Relaxed structures: CaAuBi

In CaAuBi, one Bi atom in 8 was replaced by Si or Ge. All runs used one cell of 24 atoms, in which the atoms and the lattice relaxed.

Si substituting for Bi in CaAuBi (Cmc21), 1 in 8, relaxed in r2SCAN:
24
Lattice="-4.7251 0.0111 -7.9881 4.7251 0.0111 -7.9881 4.7251 -8.1912 0.012" pbc="T T T"
Ca 4.725 -8.13 -12.056
Ca 2.506 -4.069 -11.954
Au 0 -2.725 -10.668
Au 2.681 -6.641 -10.306
Au 6.769 -6.641 -10.306
Au 4.725 -3.061 -10.123
Bi 0 -5.523 -9.935
Bi -2.406 -1.322 -9.828
Bi 2.406 -1.322 -9.828
Si 4.725 -5.458 -9.682
Ca -2.233 -4.09 -8.076
Ca 2.233 -4.09 -8.076
Ca 0 -0.046 -8.111
Ca 0 -8.095 -7.918
Au 4.725 -5.422 -7.184
Au -2.442 -1.328 -6.542
Au 2.442 -1.328 -6.542
Au 0 -5.503 -6.29
Bi 0 -2.677 -5.902
Bi 2.491 -6.777 -5.78
Bi 6.959 -6.777 -5.78
Bi 4.725 -2.837 -5.772
Ca 2.219 -4.08 -3.966
Ca 0 -0.083 -3.934

Si substituting for Bi in CaAuBi (Cmc21), 1 in 8, relaxed in PBEsol:
24
Lattice="-4.7173 0.0047 -7.698 4.7173 0.0047 -7.698 4.7173 -8.1784 0.005" pbc="T T T"
Ca 4.717 -8.16 -15.34
Ca 4.717 -8.152 -11.592
Ca 2.444 -4.065 -11.536
Au 0 -2.737 -10.213
Au 2.658 -6.634 -10
Au 6.776 -6.634 -10
Au 4.717 -3.047 -9.867
Bi 0 -5.521 -9.472
Bi -2.398 -1.319 -9.447
Bi 2.398 -1.319 -9.447
Si 4.717 -5.455 -9.324
Ca 2.328 -4.084 -7.793
Ca 0 -0.008 -7.799
Au 4.717 -5.448 -6.781
Au 0 -5.475 -6.332
Au -2.384 -1.342 -6.337
Au 2.384 -1.342 -6.337
Bi 4.717 -2.797 -5.553
Bi 0 -2.712 -5.608
Bi 2.427 -6.779 -5.529
Bi 7.007 -6.779 -5.529
Ca 2.273 -4.07 -3.838
Ca 0 -0.059 -3.807
Ca 2.39 -4.089 -0.095

Ge substituting for Bi in CaAuBi (Cmc21), 1 in 8, relaxed in r2SCAN:
24
Lattice="-4.7503 0.0067 -7.865 4.7503 0.0067 -7.865 4.7503 -8.2398 0.0072" pbc="T T T"
Ca 4.75 -8.203 -15.678
Ca 4.75 -8.187 -11.826
Ca 2.48 -4.109 -11.779
Au 0 -2.754 -10.482
Au 2.604 -6.723 -10.235
Au 6.897 -6.723 -10.235
Au 4.75 -2.996 -10.092
Bi 0 -5.533 -9.667
Bi -2.398 -1.339 -9.644
Bi 2.398 -1.339 -9.644
Ge 4.75 -5.498 -9.536
Ca 4.75 -8.224 -7.95
Ca 2.356 -4.126 -7.949
Au 4.75 -5.479 -6.86
Au -2.407 -1.355 -6.493
Au 2.407 -1.355 -6.493
Au 0 -5.507 -6.435
Bi 2.439 -6.84 -5.663
Bi 7.062 -6.84 -5.663
Bi 4.75 -2.802 -5.667
Bi 0 -2.719 -5.748
Ca 2.271 -4.115 -3.914
Ca 0 -0.052 -3.875
Ca 2.395 -4.132 -0.084

Ge substituting for Bi in CaAuBi (Cmc21), 1 in 8, relaxed in PBEsol:
24
Lattice="-4.7298 0.0008 -7.6711 4.7298 0.0008 -7.6711 4.7298 -8.1999 0.0009" pbc="T T T"
Ca 4.73 -8.191 -15.301
Ca 4.73 -8.169 -11.523
Ca 2.423 -4.103 -11.503
Au 0 -2.741 -10.172
Au 2.579 -6.708 -10.011
Au 6.881 -6.708 -10.011
Au 4.73 -2.972 -9.961
Bi 0 -5.512 -9.409
Bi -2.394 -1.341 -9.397
Bi 2.394 -1.341 -9.397
Ge 4.73 -5.468 -9.308
Ca 4.73 -8.163 -7.762
Ca 2.384 -4.118 -7.762
Au 4.73 -5.463 -6.605
Au 0 -5.472 -6.339
Au -2.373 -1.362 -6.343
Au 2.373 -1.362 -6.343
Bi 0 -2.722 -5.556
Bi 2.405 -6.819 -5.513
Bi 7.054 -6.819 -5.513
Bi 4.73 -2.77 -5.526
Ca 2.307 -4.103 -3.832
Ca 0 -0.032 -3.792
Ca 2.346 -4.119 -0.091
